Relaxed structures: Ba2InO3Cl

Films of Ba2InO3Cl with (100) faces were cut to different thicknesses. Each has the bulk's composition, and bare surfaces. The in-plane lattice was held at the bulk's, and all atoms relaxed.

Ba2InO3Cl (P4/nmm), relaxed in r2SCAN:
{"group": "P4/nmm", "origin": 2, "cell": {"a": 4.238, "c": 15.066}, "sites": [["Ba", "2c", 0.25, 0.25, 0.6488], ["Ba", "2c", 0.25, 0.25, 0.9054], ["Cl", "2c", 0.25, 0.25, 0.4249], ["In", "2c", 0.25, 0.25, 0.2132], ["O", "2c", 0.25, 0.25, 0.0745], ["O", "4f", 0.25, 0.75, 0.237]]}

Ba2InO3Cl (P4/nmm), relaxed in PBEsol:
{"group": "P4/nmm", "origin": 2, "cell": {"a": 4.216, "c": 14.845}, "sites": [["Ba", "2c", 0.25, 0.25, 0.6474], ["Ba", "2c", 0.25, 0.25, 0.9047], ["Cl", "2c", 0.25, 0.25, 0.425], ["In", "2c", 0.25, 0.25, 0.2142], ["O", "2c", 0.25, 0.25, 0.0734], ["O", "4f", 0.25, 0.75, 0.2387]]}

Ba2InO3Cl (P4/nmm), relaxed in HSE06:
{"group": "P4/nmm", "origin": 2, "cell": {"a": 4.23, "c": 15.093}, "sites": [["Ba", "2c", 0.25, 0.25, 0.6504], ["Ba", "2c", 0.25, 0.25, 0.9059], ["Cl", "2c", 0.25, 0.25, 0.4237], ["In", "2c", 0.25, 0.25, 0.212], ["O", "2c", 0.25, 0.25, 0.074], ["O", "4f", 0.25, 0.75, 0.236]]}

The (100) surface of Ba2InO3Cl (P4/nmm), 4.2 Å film, relaxed in r2SCAN:
14
Lattice="4.238 0 0 0 15.0675 0 0 0 15.108" pbc="T T F"
Cl 0 6.622 6.073
O 2.119 3.325 6.277
In 0 3.086 6.422
O 2.119 11.212 6.749
Ba 0 13.62 6.714
O 0 1.07 6.949
Ba 0 9.661 7.071
Ba 2.119 5.407 8.037
O 2.119 13.998 8.159
Ba 2.119 1.448 8.394
O 0 3.856 8.359
In 2.119 11.981 8.686
O 0 11.743 8.831
Cl 2.119 8.446 9.035

The (100) surface of Ba2InO3Cl (P4/nmm), 4.2 Å film, relaxed in PBEsol:
14
Lattice="4.2159 0 0 0 14.8451 0 0 0 15.108" pbc="T T F"
Cl 0 6.362 6.18
O 2.108 3.349 6.475
In 0 3.152 6.588
O 2.108 10.989 6.552
Ba 0 13.453 6.667
Ba 0 9.491 6.871
O 0 1.098 7.031
O 2.108 13.747 8.077
Ba 2.108 5.354 8.237
Ba 2.108 1.392 8.441
In 2.108 11.693 8.52
O 0 3.856 8.556
O 0 11.496 8.633
Cl 2.108 8.483 8.928

The (100) surface of Ba2InO3Cl (P4/nmm), 6.3 Å film, relaxed in r2SCAN:
21
Lattice="4.238 0 0 0 15.0675 0 0 0 17.216" pbc="T T F"
Cl 0 6.692 6.428
Ba 0 9.828 6.472
O 2.119 11.451 6.461
In 0 3.076 6.599
O 2.119 3.426 6.557
Ba 0 13.667 6.718
O 0 1.009 6.847
Ba 2.119 1.43 8.608
O 0 3.737 8.608
Ba 2.119 5.426 8.608
Cl 2.119 8.808 8.608
O 0 11.457 8.608
In 2.119 11.692 8.608
O 2.119 13.817 8.608
O 0 1.009 10.369
Ba 0 13.667 10.498
In 0 3.076 10.617
O 2.119 3.426 10.659
Ba 0 9.828 10.744
Cl 0 6.692 10.788
O 2.119 11.451 10.755

The (100) surface of Ba2InO3Cl (P4/nmm), 6.3 Å film, relaxed in PBEsol:
21
Lattice="4.2159 0 0 0 14.8451 0 0 0 17.216" pbc="T T F"
Cl 0 6.585 6.458
Ba 0 9.665 6.496
O 2.108 11.264 6.461
In 0 3.052 6.599
O 2.108 3.41 6.584
Ba 0 13.453 6.743
O 0 0.985 6.861
Ba 2.108 1.428 8.608
O 0 3.712 8.608
Ba 2.108 5.362 8.608
Cl 2.108 8.659 8.608
O 0 11.265 8.608
In 2.108 11.5 8.608
O 2.108 13.627 8.608
O 0 0.985 10.355
Ba 0 13.453 10.473
In 0 3.052 10.617
O 2.108 3.41 10.632
Ba 0 9.665 10.72
Cl 0 6.585 10.758
O 2.108 11.264 10.754

The (100) surface of Ba2InO3Cl (P4/nmm), 6.3 Å film, relaxed in HSE06:
21
Lattice="4.2302 0 0 0 15.0972 0 0 0 17.216" pbc="T T F"
Cl 0 6.752 6.433
O 2.115 3.403 6.547
Ba 0 9.868 6.485
O 2.115 11.486 6.467
In 0 3.049 6.618
Ba 0 13.689 6.724
O 0 0.993 6.86
Ba 2.115 1.403 8.608
O 0 3.746 8.608
Ba 2.115 5.423 8.608
Cl 2.115 8.851 8.608
O 0 11.497 8.608
In 2.115 11.726 8.608
O 2.115 13.844 8.608
O 0 0.993 10.356
Ba 0 13.689 10.492
In 0 3.049 10.598
O 2.115 3.403 10.668
Ba 0 9.868 10.731
O 2.115 11.486 10.749
Cl 0 6.752 10.783

The (100) surface of Ba2InO3Cl (P4/nmm), 8.4 Å film, relaxed in r2SCAN:
28
Lattice="4.238 0 0 0 15.0675 0 0 0 19.324" pbc="T T F"
Cl 0 6.655 6.187
O 2.119 3.259 6.391
In 0 2.9 6.487
O 2.119 11.344 6.626
Ba 0 9.761 6.684
Ba 0 13.499 6.853
O 0 0.903 6.975
Ba 2.119 5.366 8.176
O 0 3.711 8.43
Ba 2.119 1.369 8.597
O 2.119 13.794 8.596
Cl 2.119 8.693 8.794
O 0 11.431 8.766
In 2.119 11.663 8.77
Cl 0 6.374 10.53
In 0 3.405 10.554
O 2.119 3.637 10.558
O 0 1.273 10.728
Ba 0 13.698 10.727
O 2.119 11.356 10.894
Ba 0 9.702 11.148
O 2.119 14.164 12.349
Ba 2.119 1.568 12.471
Ba 2.119 5.306 12.64
O 0 3.723 12.698
In 2.119 12.167 12.837
O 0 11.808 12.933
Cl 2.119 8.412 13.137

The (100) surface of Ba2InO3Cl (P4/nmm), 8.4 Å film, relaxed in PBEsol:
28
Lattice="4.2159 0 0 0 14.8451 0 0 0 19.324" pbc="T T F"
Cl 0 6.54 6.23
O 2.108 3.243 6.419
In 0 2.881 6.491
O 2.108 11.154 6.628
Ba 0 9.598 6.712
Ba 0 13.292 6.884
O 0 0.886 6.999
Ba 2.108 5.304 8.2
O 0 3.686 8.436
Ba 2.108 1.363 8.592
O 2.108 13.608 8.587
Cl 2.108 8.551 8.794
O 0 11.242 8.775
In 2.108 11.477 8.77
O 2.108 3.603 10.549
Cl 0 6.294 10.529
In 0 3.368 10.554
O 0 1.237 10.737
Ba 0 13.482 10.732
O 2.108 11.159 10.888
Ba 0 9.541 11.124
O 2.108 13.959 12.325
Ba 2.108 1.553 12.44
Ba 2.108 5.247 12.612
O 0 3.691 12.696
In 2.108 11.964 12.833
O 0 11.602 12.905
Cl 2.108 8.305 13.094

The (100) surface of Ba2InO3Cl (P4/nmm), 8.4 Å film, relaxed in HSE06:
28
Lattice="4.2302 0 0 0 15.0972 0 0 0 19.324" pbc="T T F"
Cl 0 6.722 6.177
O 2.115 3.228 6.348
In 0 2.86 6.48
Ba 0 9.795 6.739
O 2.115 11.372 6.67
Ba 0 13.507 6.885
O 0 0.878 6.98
Ba 2.115 5.354 8.122
O 0 3.72 8.392
Ba 2.115 1.346 8.58
O 2.115 13.819 8.622
Cl 2.115 8.729 8.832
O 0 11.476 8.803
In 2.115 11.696 8.809
In 0 3.401 10.515
O 2.115 3.622 10.521
Cl 0 6.368 10.492
O 0 1.278 10.702
Ba 0 13.752 10.744
O 2.115 11.378 10.932
Ba 0 9.744 11.202
O 2.115 14.22 12.344
Ba 2.115 1.59 12.439
Ba 2.115 5.302 12.585
O 0 3.726 12.654
In 2.115 12.238 12.844
O 0 11.869 12.976
Cl 2.115 8.375 13.147

The (100) surface of Ba2InO3Cl (P4/nmm), 10.5 Å film, relaxed in r2SCAN:
35
Lattice="4.238 0 0 0 15.0675 0 0 0 21.4319" pbc="T T F"
Cl 0 6.668 6.302
O 2.119 3.378 6.536
Ba 0 9.85 6.459
O 2.119 11.438 6.46
In 0 3.031 6.612
Ba 0 13.676 6.795
O 0 1.01 6.994
Ba 2.119 5.396 8.398
O 0 3.74 8.596
Cl 2.119 8.737 8.553
O 0 11.454 8.6
In 2.119 11.733 8.591
O 2.119 13.848 8.591
Ba 2.119 1.457 8.716
O 0 1.17 10.716
In 0 3.332 10.716
O 2.119 3.595 10.716
Cl 0 6.435 10.716
Ba 0 9.705 10.716
O 2.119 11.441 10.716
Ba 0 13.625 10.716
Ba 2.119 1.457 12.716
O 0 3.74 12.836
O 0 11.454 12.832
In 2.119 11.733 12.841
O 2.119 13.848 12.841
Cl 2.119 8.737 12.879
Ba 2.119 5.396 13.034
O 0 1.01 14.438
Ba 0 13.676 14.637
In 0 3.031 14.82
O 2.119 3.378 14.896
Ba 0 9.85 14.973
O 2.119 11.438 14.972
Cl 0 6.668 15.13

The (100) surface of Ba2InO3Cl (P4/nmm), 10.5 Å film, relaxed in PBEsol:
35
Lattice="4.2159 0 0 0 14.8451 0 0 0 21.4319" pbc="T T F"
Cl 0 6.552 6.363
Ba 0 9.679 6.499
O 2.108 11.237 6.465
In 0 3.016 6.62
O 2.108 3.363 6.572
Ba 0 13.467 6.827
O 0 0.994 7.019
Ba 2.108 5.331 8.434
O 0 3.711 8.609
Cl 2.108 8.602 8.577
O 0 11.265 8.614
In 2.108 11.543 8.59
O 2.108 13.66 8.578
Ba 2.108 1.447 8.715
O 0 1.124 10.716
In 0 3.282 10.716
O 2.108 3.561 10.716
Cl 0 6.353 10.716
Ba 0 9.556 10.716
O 2.108 11.276 10.716
Ba 0 13.413 10.716
Ba 2.108 1.447 12.717
O 0 3.711 12.823
O 0 11.265 12.818
In 2.108 11.543 12.842
Cl 2.108 8.602 12.855
O 2.108 13.66 12.854
Ba 2.108 5.331 12.997
O 0 0.994 14.413
Ba 0 13.467 14.605
In 0 3.016 14.812
O 2.108 3.363 14.86
Ba 0 9.679 14.933
O 2.108 11.237 14.967
Cl 0 6.552 15.069

The (100) surface of Ba2InO3Cl (P4/nmm), 10.5 Å film, relaxed in HSE06:
35
Lattice="4.2302 0 0 0 15.0972 0 0 0 21.4319" pbc="T T F"
Cl 0 6.725 6.305
O 2.115 3.367 6.529
Ba 0 9.888 6.479
O 2.115 11.467 6.474
In 0 3.009 6.635
Ba 0 13.705 6.813
O 0 0.999 7.014
Ba 2.115 5.392 8.385
O 0 3.75 8.598
Cl 2.115 8.769 8.563
O 0 11.491 8.608
In 2.115 11.765 8.596
O 2.115 13.874 8.595
Ba 2.115 1.443 8.725
O 0 1.168 10.716
In 0 3.324 10.716
O 2.115 3.569 10.716
Cl 0 6.442 10.716
Ba 0 9.738 10.716
O 2.115 11.47 10.716
Ba 0 13.649 10.716
Ba 2.115 1.443 12.707
O 0 3.75 12.834
O 0 11.491 12.824
In 2.115 11.765 12.835
O 2.115 13.874 12.837
Cl 2.115 8.769 12.869
Ba 2.115 5.392 13.047
O 0 0.999 14.418
Ba 0 13.705 14.618
In 0 3.009 14.797
O 2.115 3.367 14.903
Ba 0 9.888 14.953
O 2.115 11.467 14.958
Cl 0 6.725 15.127
